Relaxed structures from a DFT study of Cl on O's site in Al2O3 (R-3c)

They can include metastable forms and reference structures, such as a clean host or a free molecule. Learned potentials proposed many of the starting structures, and made any amorphous part.

A periodic cell (Al32ClO47, charge +1), relaxed in r2SCAN:
80
Lattice="-4.7595 -8.2436 0 -9.5189 0 0 -4.7595 -2.7479 -8.6638" pbc="T T T"
Al -14.247 -8.209 -8.43
Al -9.526 -8.223 -8.421
Al -11.897 -4.098 -8.407
Al -7.167 -4.116 -8.444
O -15.912 -8.23 -7.65
O -13.362 -9.592 -7.577
O -8.582 -9.588 -7.599
O -11.169 -8.349 -7.571
O -13.539 -6.728 -7.562
O -8.795 -6.735 -7.581
O -10.986 -5.471 -7.556
O -6.209 -5.442 -7.575
O -13.56 -4.194 -7.573
O -8.798 -4.224 -7.576
O -11.138 -2.574 -7.608
O -6.477 -2.621 -7.607
Al -4.875 -2.704 -6.854
Al -11.892 -6.863 -6.728
Al -7.142 -6.768 -6.744
Al -9.5 -2.742 -6.74
Al -16.489 -9.368 -6.414
Al -9.519 -5.5 -6.255
Al -11.923 -9.598 -6.248
Al -14.261 -5.474 -6.232
O -14.971 -9.697 -5.438
O -10.252 -9.742 -5.42
O -12.629 -8.135 -5.399
O -7.852 -8.097 -5.44
O -15.195 -6.852 -5.412
O -10.436 -6.876 -5.401
O -12.611 -5.632 -5.375
O -7.869 -5.596 -5.416
O -10.21 -4.034 -5.375
O -5.49 -3.989 -5.391
Cl -12.666 -2.743 -5.404
O -8.059 -2.743 -5.408
Al -9.501 -8.255 -4.582
Al -14.278 -8.23 -4.56
Al -7.163 -4.131 -4.568
Al -11.731 -4.361 -4.4
Al -11.902 -6.963 -4.071
Al -7.132 -6.867 -4.086
Al -9.499 -2.743 -4.075
Al -4.875 -2.781 -3.961
O -6.225 -8.258 -3.258
O -8.779 -7.002 -3.252
O -10.969 -8.288 -3.239
O -13.555 -6.995 -3.234
O -11.152 -5.5 -3.164
O -6.408 -5.38 -3.244
O -8.602 -4.138 -3.239
O -3.822 -4.143 -3.219
O -11.137 -2.911 -3.206
O -6.475 -2.864 -3.208
O -8.799 -1.26 -3.238
O -4.039 -1.29 -3.243
Al -9.486 -5.521 -2.385
Al -4.764 -5.506 -2.396
Al -7.168 -1.371 -2.372
Al -2.378 -1.387 -2.407
Al -9.523 -8.252 -1.92
Al -14.298 -8.244 -1.921
Al -7.151 -4.118 -1.904
Al -11.896 -4.115 -1.846
O -12.639 -8.352 -1.084
O -7.876 -8.354 -1.092
O -10.229 -6.759 -1.077
O -5.497 -6.758 -1.078
O -12.831 -5.491 -1.076
O -8.056 -5.49 -1.075
O -10.229 -4.224 -1.073
O -5.496 -4.224 -1.074
O -7.875 -2.628 -1.06
O -3.121 -2.631 -1.069
O -10.45 -1.367 -1.08
O -5.691 -1.371 -1.071
Al -11.898 -6.868 -0.306
Al -7.152 -6.864 -0.25
Al -9.52 -2.73 -0.231
Al -4.778 -2.738 -0.228

A periodic cell (Al32ClO47, charge -1), relaxed in r2SCAN:
80
Lattice="-4.7595 -8.2436 0 -9.5189 0 0 -4.7595 -2.7479 -8.6638" pbc="T T T"
Al -9.533 -8.164 -8.461
Al -7.171 -4.14 -8.45
Al -14.24 -8.221 -8.408
Al -11.834 -4.122 -8.446
Al -4.766 -2.717 -7.824
O -13.365 -9.589 -7.56
O -8.501 -9.445 -7.595
O -15.879 -8.24 -7.606
O -13.542 -6.768 -7.553
O -8.781 -6.722 -7.569
O -6.209 -5.457 -7.557
O -13.475 -4.34 -7.563
O -8.799 -4.225 -7.563
O -11.115 -2.576 -7.603
O -11.154 -8.348 -7.549
O -10.972 -5.492 -7.547
O -6.548 -2.648 -7.508
Al -11.911 -6.88 -6.701
Al -7.132 -6.781 -6.711
Al -9.486 -2.731 -6.715
Al -16.506 -9.382 -6.371
Al -11.846 -9.64 -6.187
Al -9.527 -5.501 -6.249
Al -14.281 -5.434 -6.189
Cl -12.788 -2.79 -5.537
O -14.985 -9.693 -5.402
O -12.63 -8.148 -5.371
O -7.844 -8.09 -5.405
O -15.194 -6.86 -5.379
O -10.433 -6.867 -5.392
O -12.61 -5.651 -5.358
O -7.89 -5.607 -5.404
O -10.225 -4.035 -5.384
O -8.084 -2.751 -5.374
O -10.308 -9.679 -5.283
O -5.547 -4.09 -5.274
Al -9.507 -8.25 -4.56
Al -14.272 -8.234 -4.452
Al -7.181 -4.147 -4.549
Al -11.775 -4.311 -4.427
Al -11.906 -6.946 -4.054
Al -7.125 -6.875 -4.058
Al -4.925 -2.759 -4.08
Al -9.51 -2.735 -4.063
O -11.174 -2.924 -3.262
O -6.231 -8.251 -3.216
O -10.94 -8.247 -3.221
O -13.545 -6.98 -3.207
O -8.774 -6.988 -3.229
O -11.152 -5.464 -3.188
O -6.459 -5.368 -3.229
O -8.627 -4.134 -3.226
O -3.835 -4.127 -3.231
O -6.477 -2.86 -3.194
O -8.797 -1.271 -3.215
O -4.028 -1.292 -3.242
Al -9.499 -5.513 -2.37
Al -4.779 -5.488 -2.439
Al -7.155 -1.359 -2.407
Al -2.381 -1.404 -2.435
Al -9.509 -8.259 -1.916
Al -11.91 -4.102 -1.872
Al -7.139 -4.112 -1.9
Al -14.314 -8.237 -1.577
O -12.404 -8.335 -1.159
O -5.624 -6.535 -1.169
O -10.545 -1.603 -1.186
O -7.863 -8.357 -1.073
O -10.196 -6.749 -1.067
O -12.821 -5.475 -1.092
O -8.072 -5.465 -1.054
O -10.249 -4.255 -1.068
O -5.492 -4.158 -1.067
O -3.155 -2.656 -1.062
O -7.865 -2.63 -1.066
O -5.634 -1.392 -1.064
Al -11.857 -6.832 -0.301
Al -7.167 -6.848 -0.217
Al -9.51 -2.781 -0.228
Al -4.76 -2.731 -0.214

A periodic cell (Al32ClO47, atomic moments summing to 0.5 μB), relaxed in r2SCAN:
80
Lattice="-4.7595 -8.2436 0 -9.5189 0 0 -4.7595 -2.7479 -8.6638" pbc="T T T"
Al -14.24 -8.217 -8.413
Al -9.528 -8.166 -8.447
Al -11.841 -4.126 -8.434
Al -7.179 -4.135 -8.441
O -13.363 -9.59 -7.562
O -8.504 -9.452 -7.605
O -11.154 -8.353 -7.558
O -15.881 -8.235 -7.616
O -13.541 -6.76 -7.554
O -8.782 -6.72 -7.574
O -10.973 -5.493 -7.551
O -6.208 -5.452 -7.562
O -13.487 -4.324 -7.578
O -8.803 -4.225 -7.566
Al -4.759 -2.705 -7.605
O -11.124 -2.576 -7.608
O -6.536 -2.641 -7.548
Al -11.906 -6.88 -6.707
Al -7.134 -6.776 -6.719
Al -9.491 -2.735 -6.721
Al -16.49 -9.371 -6.377
Al -11.864 -9.632 -6.199
Al -9.527 -5.5 -6.245
Al -14.282 -5.45 -6.191
Cl -12.776 -2.782 -5.529
O -14.98 -9.695 -5.409
O -12.63 -8.145 -5.376
O -7.843 -8.094 -5.412
O -15.195 -6.863 -5.384
O -10.436 -6.872 -5.392
O -12.613 -5.648 -5.361
O -7.885 -5.607 -5.403
O -10.227 -4.031 -5.38
O -8.079 -2.749 -5.381
O -10.294 -9.693 -5.325
O -5.539 -4.078 -5.297
Al -9.507 -8.255 -4.568
Al -7.176 -4.147 -4.553
Al -14.272 -8.231 -4.503
Al -11.771 -4.319 -4.42
Al -11.903 -6.947 -4.059
Al -7.129 -6.875 -4.063
Al -4.923 -2.762 -4.071
Al -9.507 -2.737 -4.065
O -10.964 -8.257 -3.21
O -6.22 -8.251 -3.217
O -13.551 -6.994 -3.203
O -8.78 -6.994 -3.237
O -11.154 -5.465 -3.184
O -6.442 -5.387 -3.213
O -8.619 -4.136 -3.23
O -3.831 -4.125 -3.23
O -11.162 -2.905 -3.237
O -6.476 -2.865 -3.196
O -8.806 -1.259 -3.205
O -4.036 -1.292 -3.244
Al -9.497 -5.515 -2.378
Al -4.769 -5.488 -2.42
Al -7.157 -1.371 -2.388
Al -2.388 -1.391 -2.418
Al -9.515 -8.255 -1.923
Al -11.906 -4.105 -1.873
Al -7.145 -4.116 -1.906
Al -14.297 -8.239 -1.769
O -7.874 -8.356 -1.079
O -12.527 -8.344 -1.107
O -10.213 -6.75 -1.073
O -5.554 -6.657 -1.108
O -12.822 -5.475 -1.093
O -8.065 -5.476 -1.061
O -10.244 -4.237 -1.074
O -5.49 -4.194 -1.07
O -7.867 -2.635 -1.067
O -3.131 -2.64 -1.064
O -10.493 -1.47 -1.112
O -5.661 -1.383 -1.066
Al -11.865 -6.833 -0.301
Al -7.174 -6.853 -0.223
Al -9.509 -2.775 -0.224
Al -4.763 -2.734 -0.221

A periodic cell (Al76ClO113, charge +1), relaxed in r2SCAN:
190
Lattice="7.1392 9.6176 4.3319 11.8987 -1.3739 -4.3319 -4.7595 10.9915 -4.3319" pbc="T T T"
O 7.858 8.159 -7.584
O 5.429 9.73 -7.613
O 8.077 11.02 -7.614
Al 7.027 9.653 -6.863
Al 9.695 11.237 -6.423
Al 4.728 11 -6.256
Al 7.141 6.877 -6.239
O 8.787 4.216 -5.41
O 6.219 5.498 -5.411
O 10.98 5.488 -5.407
O 8.804 6.728 -5.38
O 4.023 6.751 -5.422
O 11.214 8.323 -5.381
O 1.646 8.354 -5.416
O 6.402 8.369 -5.396
O 3.832 9.615 -5.415
Cl 8.753 9.617 -5.415
O 1.649 10.881 -5.412
O 6.402 10.861 -5.432
O 11.214 10.916 -5.446
O 4.026 12.475 -5.409
O 8.807 12.505 -5.447
O 6.22 13.723 -5.414
O 10.984 13.75 -5.425
O 8.789 15.013 -5.417
Al 7.127 4.113 -4.573
Al 11.914 4.12 -4.576
Al -0.003 8.244 -4.576
Al 4.727 8.225 -4.576
Al 2.379 12.364 -4.569
Al 7.144 12.351 -4.587
Al 11.919 12.385 -4.566
Al 9.517 16.486 -4.567
Al 9.694 7.998 -4.406
Al 11.895 1.392 -4.11
Al 9.51 5.398 -4.078
Al 4.758 5.495 -4.093
Al -2.372 9.635 -4.097
Al 2.374 9.618 -4.092
Al 11.925 9.62 -4.082
Al 4.765 13.734 -4.084
Al 9.527 13.738 -4.096
Al 11.876 17.845 -4.112
Al 7.026 9.579 -3.967
O 10.248 1.25 -3.25
O 12.632 2.87 -3.259
O 5.683 4.122 -3.258
O 3.107 5.386 -3.259
O 3.289 8.238 -3.254
O -1.612 11.162 -3.287
O 5.682 12.349 -3.252
O 10.438 12.348 -3.263
O 0.925 12.381 -3.257
O 7.872 13.609 -3.261
O -1.626 13.742 -3.326
O 10.251 15.221 -3.253
O 8.047 0.003 -3.248
O 7.869 2.852 -3.248
O 10.45 4.084 -3.241
O 7.867 5.367 -3.239
O 12.637 5.376 -3.245
O 10.27 6.866 -3.171
O 0.725 6.982 -3.249
O 5.488 6.984 -3.25
O 8.076 8.214 -3.215
O 12.823 8.234 -3.238
O -1.462 8.263 -3.234
O 10.285 9.448 -3.209
O 0.728 9.506 -3.249
O 5.428 9.503 -3.218
O 3.098 11.105 -3.246
O 7.857 11.074 -3.245
O 12.63 11.107 -3.25
O 3.114 13.628 -3.246
O 12.63 13.631 -3.249
O 5.491 15.217 -3.241
O 15.012 15.243 -3.234
O 8.061 16.479 -3.243
O 12.822 16.501 -3.242
O 10.241 17.745 -3.25
Al 9.516 2.728 -2.4
Al 4.76 2.753 -2.426
Al 14.275 2.845 -2.42
Al 7.135 6.849 -2.389
Al 11.934 6.844 -2.369
Al -2.372 6.87 -2.401
Al 2.379 6.866 -2.414
Al 0.027 10.993 -2.414
Al 4.733 11.007 -2.385
Al 9.525 10.975 -2.4
Al 14.278 10.996 -2.405
Al 2.389 15.117 -2.404
Al 7.141 15.102 -2.409
Al 11.902 15.116 -2.409
Al 9.512 19.232 -2.408
Al 4.763 0.002 -1.929
Al 2.388 4.131 -1.941
Al 7.147 4.116 -1.925
Al 11.889 4.113 -1.918
Al 0.016 8.229 -1.933
Al 4.745 8.241 -1.913
Al 14.277 8.248 -1.925
Al 2.378 12.378 -1.924
Al 7.135 12.362 -1.925
Al 11.895 12.364 -1.924
Al 16.658 12.361 -1.93
Al 0.018 16.497 -1.928
Al 4.76 16.49 -1.916
Al 9.51 16.483 -1.927
Al 9.515 8.237 -1.842
O 4.037 1.501 -1.106
O 6.226 2.748 -1.09
O 1.458 2.759 -1.109
O -0.728 4.013 -1.087
O 4.048 4.028 -1.108
O 8.797 4.001 -1.08
O 1.657 5.61 -1.09
O 6.416 5.605 -1.083
O 11.182 5.589 -1.058
O 15.928 5.607 -1.084
O 3.838 6.873 -1.087
O 8.598 6.857 -1.056
O 13.362 6.869 -1.074
O 1.658 8.13 -1.084
O 6.407 8.134 -1.085
O 11.174 8.117 -1.06
O 15.921 8.132 -1.093
O 4.023 9.732 -1.073
O 8.783 9.729 -1.072
O 13.546 9.73 -1.083
O 1.461 10.996 -1.082
O 6.21 10.99 -1.083
O 10.975 10.985 -1.086
O 15.731 10.993 -1.087
O 8.789 12.247 -1.092
O 4.027 12.26 -1.08
O 13.543 12.252 -1.084
O 6.408 13.848 -1.085
O 11.169 13.85 -1.09
O 1.663 13.865 -1.081
O 3.84 15.12 -1.073
O 8.595 15.107 -1.09
O 1.658 16.383 -1.077
O 6.409 16.375 -1.078
O 4.032 17.98 -1.073
O 6.217 19.241 -1.08
Al 2.378 1.381 -0.323
Al 16.641 9.623 -0.256
Al 9.516 13.737 -0.251
Al 4.765 5.507 -0.248
Al 9.524 5.48 -0.226
Al 2.38 9.618 -0.237
Al 7.127 9.618 -0.233
Al 11.901 9.616 -0.236
Al 4.759 13.744 -0.239
Al 2.379 17.868 -0.239
Al 4.796 2.776 0.204
Al 2.382 6.884 0.231
Al 4.752 10.994 0.248
Al 9.517 10.993 0.242
Al 14.272 10.991 0.241
Al 2.389 15.125 0.249
Al 7.14 15.113 0.237
Al 7.143 6.868 0.251
Al 11.898 6.862 0.261
O 5.502 4.248 1.077
O 3.317 5.531 1.074
O 8.066 5.497 1.092
O 5.495 6.766 1.084
O 10.248 6.754 1.094
O 3.108 8.36 1.081
O 7.867 8.356 1.085
O 12.624 8.352 1.089
O 5.677 9.621 1.083
O 10.437 9.617 1.083
O 3.103 10.885 1.085
O 7.865 10.882 1.08
O 12.624 10.881 1.077
O 5.487 12.479 1.082
O 10.246 12.479 1.072
O 3.301 13.745 1.086
O 8.061 13.741 1.073
O 5.491 15.005 1.085
Al 4.755 8.247 1.919
Al 9.518 8.242 1.925
Al 7.139 12.37 1.914
Al 7.129 9.62 2.398
O 8.784 9.508 3.238
O 6.405 11.103 3.249
O 6.213 8.248 3.251

A periodic cell (Al76ClO113, charge -1), relaxed in r2SCAN:
190
Lattice="7.1392 9.6176 4.3319 11.8987 -1.3739 -4.3319 -4.7595 10.9915 -4.3319" pbc="T T T"
Al 7.144 9.648 -7.88
O 7.93 8.023 -7.596
O 8.154 11.168 -7.628
O 5.37 9.7 -7.544
Al 9.661 11.221 -6.412
Al 7.106 6.935 -6.21
Al 4.821 10.95 -6.214
Cl 8.615 9.575 -5.547
O 8.781 4.222 -5.41
O 6.205 5.489 -5.41
O 10.97 5.515 -5.41
O 4.004 6.733 -5.407
O 8.791 6.723 -5.38
O 1.66 8.343 -5.416
O 11.192 8.337 -5.39
O 3.816 9.608 -5.394
O 1.651 10.881 -5.416
O 11.194 10.912 -5.444
O 4.031 12.47 -5.411
O 8.808 12.517 -5.433
O 6.217 13.738 -5.403
O 10.977 13.75 -5.423
O 8.77 15.011 -5.42
O 6.345 8.264 -5.257
O 6.334 10.928 -5.27
Al 7.124 4.12 -4.58
Al 11.909 4.17 -4.576
Al 0.028 8.222 -4.579
Al 4.708 8.204 -4.55
Al 2.391 12.36 -4.579
Al 7.137 12.356 -4.562
Al 11.905 12.382 -4.568
Al 9.489 16.477 -4.569
Al 9.633 8.062 -4.427
Al 11.876 1.466 -4.162
Al -2.305 9.611 -4.158
Al 9.497 5.431 -4.086
Al 4.756 5.488 -4.086
Al 2.382 9.62 -4.094
Al 6.959 9.602 -4.071
Al 11.904 9.623 -4.092
Al 4.761 13.726 -4.083
Al 9.517 13.734 -4.096
Al 11.854 17.809 -4.128
O 8.044 0.017 -3.252
O 12.627 2.904 -3.267
O 5.682 4.116 -3.257
O 3.101 5.384 -3.254
O 12.628 5.4 -3.25
O 0.729 6.977 -3.251
O 12.62 11.105 -3.254
O -1.6 11.156 -3.304
O 10.43 12.348 -3.261
O 0.931 12.374 -3.26
O 7.869 13.616 -3.255
O -1.59 13.741 -3.309
O 10.227 17.731 -3.252
O 10.26 1.259 -3.244
O 7.868 2.862 -3.249
O 10.433 4.108 -3.235
O 7.857 5.377 -3.241
O 10.258 6.904 -3.199
O 5.447 6.951 -3.191
O -1.442 8.25 -3.248
O 3.275 8.235 -3.244
O 8.069 8.232 -3.211
O 12.815 8.245 -3.241
O 0.738 9.506 -3.243
O 5.413 9.496 -3.174
O 10.263 9.469 -3.229
O 3.1 11.106 -3.24
O 7.852 11.078 -3.235
O 5.666 12.387 -3.191
O 3.108 13.628 -3.248
O 12.614 13.623 -3.25
O 5.487 15.22 -3.248
O 10.239 15.211 -3.247
O 14.996 15.194 -3.246
O 8.051 16.477 -3.249
O 12.81 16.483 -3.235
Al 9.515 2.72 -2.392
Al 4.765 2.751 -2.427
Al 14.266 2.833 -2.42
Al -2.399 6.883 -2.409
Al 2.378 6.87 -2.407
Al 7.121 6.869 -2.393
Al 11.912 6.864 -2.38
Al 0.016 10.994 -2.417
Al 4.738 11.006 -2.368
Al 9.5 10.974 -2.405
Al 14.268 11 -2.402
Al 2.383 15.11 -2.404
Al 7.136 15.096 -2.409
Al 11.897 15.114 -2.398
Al 9.536 19.239 -2.408
Al 4.77 -0.009 -1.94
Al 2.386 4.142 -1.95
Al 7.149 4.125 -1.929
Al 11.876 4.118 -1.925
Al 0.006 8.243 -1.935
Al 4.753 8.248 -1.893
Al 9.488 8.248 -1.859
Al 14.28 8.246 -1.923
Al 7.125 12.346 -1.915
Al 2.375 12.371 -1.929
Al 11.882 12.363 -1.928
Al 16.659 12.372 -1.933
Al 0.006 16.496 -1.932
Al 4.765 16.485 -1.929
Al 9.511 16.478 -1.931
O 4.075 1.518 -1.113
O 1.46 2.787 -1.132
O 6.239 2.755 -1.089
O 4.048 4.032 -1.114
O 8.793 4.003 -1.079
O -0.723 4.115 -1.104
O 1.656 5.624 -1.093
O 6.417 5.6 -1.083
O 11.174 5.598 -1.071
O 15.854 5.571 -1.095
O 3.824 6.878 -1.078
O 8.597 6.853 -1.066
O 13.348 6.873 -1.081
O 1.645 8.138 -1.081
O 6.406 8.134 -1.055
O 11.165 8.123 -1.079
O 15.919 8.124 -1.083
O 4.008 9.732 -1.058
O 8.78 9.732 -1.055
O 13.54 9.73 -1.092
O 1.45 10.996 -1.083
O 10.97 10.987 -1.1
O 15.7 11.018 -1.084
O 4.009 12.255 -1.075
O 8.785 12.255 -1.092
O 13.528 12.258 -1.086
O 1.65 13.843 -1.082
O 11.16 13.842 -1.086
O 6.411 13.854 -1.085
O 3.84 15.108 -1.09
O 8.59 15.11 -1.093
O 1.649 16.336 -1.082
O 6.414 16.368 -1.087
O 4.05 17.966 -1.1
O 6.291 19.189 -1.103
O 6.205 10.987 -1.049
Al 2.414 1.415 -0.343
Al 4.763 5.507 -0.253
Al 11.901 9.619 -0.251
Al 9.509 13.738 -0.255
Al 9.519 5.481 -0.235
Al 2.369 9.623 -0.232
Al 16.617 9.644 -0.244
Al 4.753 13.743 -0.249
Al 2.389 17.807 -0.247
Al 7.129 9.618 -0.133
Al 4.813 2.776 0.206
Al 2.38 6.885 0.232
Al 11.901 6.87 0.25
Al 9.512 10.988 0.243
Al 14.27 10.999 0.243
Al 2.376 15.1 0.246
Al 7.126 15.116 0.232
Al 7.14 6.872 0.253
Al 4.755 10.991 0.264
O 5.466 6.735 1.046
O 10.481 9.609 1.036
O 5.469 12.523 1.04
O 5.501 4.239 1.075
O 3.299 5.517 1.067
O 8.063 5.49 1.088
O 10.255 6.749 1.073
O 7.873 8.338 1.089
O 3.098 8.361 1.082
O 12.648 8.352 1.074
O 5.663 9.625 1.111
O 3.097 10.888 1.093
O 7.878 10.898 1.09
O 12.632 10.885 1.073
O 10.251 12.48 1.067
O 3.288 13.742 1.085
O 8.059 13.754 1.058
O 5.475 15.025 1.074
Al 4.757 8.229 1.897
Al 9.527 8.245 1.875
Al 7.127 12.383 1.87
Al 7.118 9.628 2.689
O 9.047 9.517 3.126
O 6.262 11.344 3.135
O 6.106 8.011 3.157

A periodic cell (Al32ClO47, charge +1), relaxed in HSE06:
80
Lattice="-4.7595 -8.2436 0 -9.5189 0 0 -4.7595 -2.7479 -8.6638" pbc="T T T"
Al -14.247 -8.208 -8.429
Al -9.525 -8.22 -8.421
Al -11.896 -4.1 -8.407
Al -7.167 -4.114 -8.441
O -13.361 -9.59 -7.576
O -8.583 -9.584 -7.6
O -11.169 -8.348 -7.571
O -15.911 -8.236 -7.641
O -13.541 -6.725 -7.562
O -8.796 -6.732 -7.58
O -10.984 -5.472 -7.556
O -6.209 -5.443 -7.575
O -13.56 -4.195 -7.575
O -8.798 -4.224 -7.576
O -11.137 -2.571 -7.609
O -6.47 -2.618 -7.606
Al -4.874 -2.706 -6.856
Al -11.892 -6.862 -6.728
Al -7.143 -6.767 -6.743
Al -9.498 -2.742 -6.74
Al -16.487 -9.368 -6.414
Al -9.519 -5.5 -6.255
Al -11.924 -9.596 -6.248
Al -14.261 -5.472 -6.23
O -14.966 -9.694 -5.441
O -10.252 -9.743 -5.425
O -12.628 -8.133 -5.398
O -7.848 -8.098 -5.443
O -15.196 -6.852 -5.412
O -10.436 -6.88 -5.403
O -12.608 -5.635 -5.373
O -7.868 -5.598 -5.417
O -10.21 -4.037 -5.374
O -5.495 -3.988 -5.391
Cl -12.674 -2.741 -5.41
O -8.06 -2.743 -5.407
Al -9.5 -8.257 -4.584
Al -14.278 -8.229 -4.558
Al -7.166 -4.134 -4.568
Al -11.73 -4.362 -4.401
Al -11.9 -6.963 -4.071
Al -7.133 -6.867 -4.087
Al -9.499 -2.745 -4.075
Al -4.875 -2.781 -3.96
O -6.225 -8.258 -3.259
O -8.78 -7.003 -3.253
O -10.968 -8.287 -3.239
O -13.552 -6.995 -3.235
O -11.153 -5.49 -3.172
O -6.412 -5.38 -3.242
O -8.601 -4.138 -3.238
O -3.823 -4.146 -3.215
O -11.137 -2.914 -3.205
O -6.47 -2.866 -3.208
O -8.799 -1.261 -3.24
O -4.044 -1.289 -3.24
Al -9.488 -5.522 -2.386
Al -4.766 -5.51 -2.395
Al -7.168 -1.372 -2.373
Al -2.378 -1.387 -2.409
Al -9.521 -8.252 -1.919
Al -14.297 -8.245 -1.924
Al -7.152 -4.116 -1.903
Al -11.899 -4.112 -1.843
O -12.637 -8.355 -1.084
O -7.874 -8.358 -1.091
O -10.231 -6.757 -1.079
O -5.497 -6.758 -1.077
O -12.83 -5.491 -1.076
O -8.058 -5.491 -1.076
O -10.23 -4.226 -1.071
O -5.495 -4.226 -1.073
O -7.877 -2.626 -1.06
O -3.119 -2.628 -1.066
O -10.453 -1.365 -1.08
O -5.693 -1.372 -1.071
Al -11.9 -6.869 -0.307
Al -7.152 -6.865 -0.248
Al -9.522 -2.729 -0.231
Al -4.779 -2.737 -0.227

A periodic cell (Al32ClO47, charge -1), relaxed in HSE06:
80
Lattice="-4.7595 -8.2436 0 -9.5189 0 0 -4.7595 -2.7479 -8.6638" pbc="T T T"
Al -9.534 -8.162 -8.462
Al -7.172 -4.141 -8.453
Al -14.238 -8.22 -8.405
Al -11.831 -4.121 -8.447
Al -4.761 -2.717 -7.828
O -13.36 -9.589 -7.559
O -8.5 -9.448 -7.598
O -15.879 -8.237 -7.605
O -8.782 -6.722 -7.568
O -6.207 -5.456 -7.553
O -13.477 -4.334 -7.563
O -8.797 -4.224 -7.562
O -11.115 -2.573 -7.601
O -11.153 -8.349 -7.548
O -13.543 -6.764 -7.55
O -10.973 -5.49 -7.547
O -6.539 -2.646 -7.513
Al -11.91 -6.881 -6.699
Al -7.133 -6.776 -6.708
Al -9.486 -2.731 -6.716
Al -16.499 -9.38 -6.371
Al -11.843 -9.64 -6.187
Al -9.529 -5.501 -6.249
Al -14.286 -5.43 -6.183
Cl -12.798 -2.796 -5.547
O -14.981 -9.695 -5.404
O -12.629 -8.147 -5.371
O -7.847 -8.09 -5.411
O -15.197 -6.86 -5.377
O -10.435 -6.867 -5.392
O -12.61 -5.649 -5.361
O -7.893 -5.609 -5.403
O -10.223 -4.035 -5.384
O -8.083 -2.753 -5.377
O -10.308 -9.681 -5.278
O -5.548 -4.086 -5.268
Al -9.51 -8.251 -4.559
Al -14.272 -8.235 -4.452
Al -7.183 -4.152 -4.548
Al -11.771 -4.315 -4.425
Al -11.908 -6.947 -4.057
Al -7.127 -6.877 -4.059
Al -4.929 -2.759 -4.077
Al -9.508 -2.737 -4.064
O -11.172 -2.927 -3.26
O -6.235 -8.253 -3.224
O -10.941 -8.245 -3.219
O -13.545 -6.979 -3.212
O -8.775 -6.989 -3.229
O -11.152 -5.466 -3.186
O -6.462 -5.369 -3.228
O -8.625 -4.134 -3.224
O -3.831 -4.127 -3.23
O -6.478 -2.861 -3.192
O -8.795 -1.273 -3.22
O -4.03 -1.29 -3.239
Al -9.497 -5.513 -2.368
Al -4.779 -5.487 -2.443
Al -7.155 -1.357 -2.408
Al -2.381 -1.405 -2.437
Al -9.508 -8.261 -1.915
Al -11.912 -4.101 -1.87
Al -7.139 -4.112 -1.898
Al -14.316 -8.239 -1.594
O -12.401 -8.338 -1.155
O -5.624 -6.532 -1.169
O -10.55 -1.606 -1.183
O -7.861 -8.358 -1.072
O -10.197 -6.749 -1.065
O -12.822 -5.476 -1.092
O -8.073 -5.465 -1.051
O -10.249 -4.256 -1.066
O -5.49 -4.157 -1.066
O -3.159 -2.656 -1.062
O -7.864 -2.629 -1.065
O -5.633 -1.394 -1.063
Al -11.857 -6.834 -0.302
Al -7.167 -6.846 -0.217
Al -9.509 -2.782 -0.226
Al -4.76 -2.732 -0.214

A periodic cell (Al32ClO47, net moment 1 μB), relaxed in HSE06:
80
Lattice="-4.7595 -8.2436 0 -9.5189 0 0 -4.7595 -2.7479 -8.6638" pbc="T T T"
Al -14.237 -8.219 -8.404
Al -9.532 -8.156 -8.443
Al -11.825 -4.128 -8.433
Al -7.18 -4.142 -8.439
Al -4.744 -2.712 -7.78
O -13.349 -9.595 -7.56
O -8.519 -9.475 -7.629
O -15.887 -8.245 -7.611
O -8.781 -6.721 -7.567
O -6.206 -5.452 -7.551
O -13.494 -4.305 -7.597
O -8.796 -4.224 -7.558
O -11.119 -2.574 -7.602
O -6.496 -2.639 -7.565
O -11.152 -8.35 -7.547
O -13.544 -6.754 -7.55
O -10.97 -5.492 -7.544
Al -11.909 -6.879 -6.697
Al -7.134 -6.779 -6.708
Al -9.484 -2.733 -6.715
Al -16.489 -9.385 -6.371
Al -11.837 -9.635 -6.19
Al -9.528 -5.501 -6.237
Al -14.293 -5.431 -6.178
Cl -12.798 -2.792 -5.54
O -14.974 -9.699 -5.408
O -12.627 -8.142 -5.374
O -7.846 -8.102 -5.417
O -15.201 -6.865 -5.381
O -10.438 -6.869 -5.383
O -12.616 -5.643 -5.362
O -7.888 -5.614 -5.394
O -10.223 -4.029 -5.375
O -8.071 -2.752 -5.383
O -10.311 -9.683 -5.273
O -5.547 -4.09 -5.261
Al -9.509 -8.254 -4.556
Al -14.269 -8.232 -4.515
Al -7.18 -4.154 -4.542
Al -11.771 -4.313 -4.417
Al -11.903 -6.945 -4.055
Al -7.13 -6.876 -4.059
Al -4.934 -2.759 -4.068
Al -9.506 -2.74 -4.064
O -6.218 -8.257 -3.221
O -10.964 -8.245 -3.191
O -13.556 -6.994 -3.204
O -8.778 -6.995 -3.231
O -11.153 -5.463 -3.182
O -6.448 -5.393 -3.195
O -8.618 -4.135 -3.225
O -3.825 -4.125 -3.221
O -11.16 -2.905 -3.232
O -6.479 -2.868 -3.181
O -8.802 -1.258 -3.208
O -4.035 -1.288 -3.231
Al -9.497 -5.515 -2.372
Al -4.768 -5.483 -2.417
Al -7.152 -1.369 -2.385
Al -2.391 -1.396 -2.416
Al -9.51 -8.258 -1.917
Al -11.908 -4.104 -1.871
Al -7.143 -4.116 -1.897
Al -14.299 -8.243 -1.813
O -7.869 -8.358 -1.074
O -12.513 -8.344 -1.1
O -10.204 -6.749 -1.067
O -5.555 -6.651 -1.099
O -12.821 -5.474 -1.091
O -8.066 -5.473 -1.051
O -10.245 -4.243 -1.066
O -5.487 -4.191 -1.06
O -7.862 -2.634 -1.062
O -3.133 -2.643 -1.056
O -10.497 -1.485 -1.112
O -5.655 -1.386 -1.056
Al -11.854 -6.827 -0.303
Al -7.178 -6.849 -0.219
Al -9.504 -2.785 -0.223
Al -4.758 -2.735 -0.215
